Relaxed structures: KSrNbPO6

One point defect at a time was put into KSrNbPO6: Sr-on-K antisite; Sr vacancy; H interstitial. The perfect cell has 40 atoms. Its lattice was held, and the atoms relaxed.

A neutral Sr-on-K antisite in KSrNbPO6 (F-43m), 40-atom cell, relaxed in r2SCAN (VASP):
{"group": "P-43m", "cell": {"a": 7.578}, "sites": [["K", "3c", 0, 0.5, 0.5], ["Nb", "4e", 0.2527, 0.2527, 0.2527], ["O", "12i", 0.0216, 0.2468, 0.7532], ["O", "12i", 0.249, 0.249, 0.5245], ["P", "4e", 0.2501, 0.2501, 0.7499], ["Sr", "1a", 0, 0, 0], ["Sr", "1b", 0.5, 0.5, 0.5], ["Sr", "3d", 0, 0, 0.5]]}

A neutral Sr-on-K antisite in KSrNbPO6 (F-43m), 40-atom cell, relaxed in PBEsol (VASP):
{"group": "P-43m", "cell": {"a": 7.555}, "sites": [["K", "3c", 0, 0.5, 0.5], ["Nb", "4e", 0.2525, 0.2525, 0.2525], ["O", "12i", 0.0207, 0.2466, 0.7534], ["O", "12i", 0.249, 0.249, 0.5234], ["P", "4e", 0.25, 0.25, 0.75], ["Sr", "1a", 0, 0, 0], ["Sr", "1b", 0.5, 0.5, 0.5], ["Sr", "3d", 0, 0, 0.5]]}

A neutral Sr vacancy in KSrNbPO6 (F-43m), 40-atom cell, relaxed in r2SCAN (VASP):
{"group": "P-43m", "cell": {"a": 7.578}, "sites": [["K", "1a", 0, 0, 0], ["K", "3c", 0, 0.5, 0.5], ["Nb", "4e", 0.2603, 0.2603, 0.2603], ["O", "12i", 0.0195, 0.2507, 0.7493], ["O", "12i", 0.2476, 0.2476, 0.5211], ["P", "4e", 0.2487, 0.2487, 0.7513], ["Sr", "3d", 0, 0, 0.5]]}

A neutral Sr vacancy in KSrNbPO6 (F-43m), 40-atom cell, relaxed in PBEsol (VASP):
{"group": "P-43m", "cell": {"a": 7.555}, "sites": [["K", "1a", 0, 0, 0], ["K", "3c", 0, 0.5, 0.5], ["Nb", "4e", 0.2585, 0.2585, 0.2585], ["O", "12i", 0.0183, 0.2504, 0.7497], ["O", "12i", 0.2471, 0.2471, 0.5206], ["P", "4e", 0.2496, 0.2496, 0.7504], ["Sr", "3d", 0, 0, 0.5]]}

A neutral H interstitial in KSrNbPO6 (F-43m), 40-atom cell, relaxed in r2SCAN (VASP):
41
Lattice="0 -7.5776 0 -7.5776 0 0 0 0 -7.5776" pbc="T T T"
P -7.541 -7.531 -7.562
Nb -3.744 -7.546 -7.564
O -1.73 -7.52 -7.568
O -5.793 -0.012 -7.558
O -0.067 -1.617 -7.242
O -3.769 -3.766 -5.887
O -7.525 -7.474 -5.77
Sr -5.691 -5.617 -5.749
K -1.836 -5.631 -5.735
K -5.637 -1.879 -5.668
Sr -1.877 -1.89 -5.649
O -3.744 -7.551 -5.526
O -7.524 -3.762 -5.505
O -7.525 -5.596 -3.893
Nb -7.527 -7.562 -3.804
O -5.462 -7.565 -3.801
O -2.015 -7.563 -3.804
P -3.736 -7.549 -3.817
O -3.744 -5.841 -3.815
P -7.541 -3.804 -3.836
O -5.793 -3.808 -3.777
Nb -3.744 -3.803 -3.82
O -1.73 -3.798 -3.846
O -3.731 -1.713 -3.818
O -7.532 -2.081 -3.715
O -0.067 -4.125 -2.172
O -3.731 -7.548 -2.076
Sr -5.453 -1.812 -1.977
K -5.637 -5.698 -1.91
Sr -1.877 -5.717 -1.899
K -1.88 -1.867 -1.922
O -3.733 -3.772 -1.76
O -7.532 -0.073 -1.707
H -7.304 -2.456 -1.332
Nb -7.515 -3.609 -0.18
O -5.489 -3.724 -0.065
O -7.524 -5.862 -0.027
O -3.769 -5.48 -0.023
P -3.732 -3.755 -0.033
O -2.012 -3.751 -0.037
O -3.733 -2.029 -0.017

A neutral H interstitial in KSrNbPO6 (F-43m), 40-atom cell, relaxed in PBEsol (VASP):
41
Lattice="0 -7.5554 0 -7.5554 0 0 0 0 -7.5554" pbc="T T T"
P -7.521 -7.509 -7.529
Nb -3.735 -7.523 -7.544
O -1.722 -7.494 -7.548
O -5.773 -0.008 -7.538
O -0.066 -1.623 -7.212
O -3.757 -3.755 -5.861
O -7.501 -7.446 -5.757
Sr -5.674 -5.603 -5.73
K -1.831 -5.617 -5.716
K -5.621 -1.873 -5.653
Sr -1.87 -1.885 -5.634
O -3.731 -7.53 -5.517
O -7.5 -3.749 -5.509
O -7.501 -5.576 -3.887
Nb -7.504 -7.548 -3.785
O -5.45 -7.544 -3.79
P -3.725 -7.529 -3.804
O -2.002 -7.541 -3.792
O -3.731 -5.816 -3.803
P -7.521 -3.804 -3.824
O -5.773 -3.795 -3.769
Nb -3.735 -3.789 -3.81
O -1.722 -3.785 -3.839
O -3.72 -1.716 -3.806
O -7.508 -2.065 -3.707
O -0.066 -4.121 -2.154
O -3.72 -7.527 -2.062
Sr -5.442 -1.81 -1.968
K -5.621 -5.68 -1.904
Sr -1.87 -5.699 -1.892
K -1.875 -1.862 -1.916
O -3.721 -3.761 -1.763
O -7.508 -0.071 -1.712
H -7.303 -2.443 -1.335
Nb -7.497 -3.613 -0.165
O -5.473 -3.712 -0.066
O -7.5 -5.824 -0.029
O -3.757 -5.472 -0.023
P -3.724 -3.744 -0.033
O -2.001 -3.741 -0.037
O -3.721 -2.015 -0.017
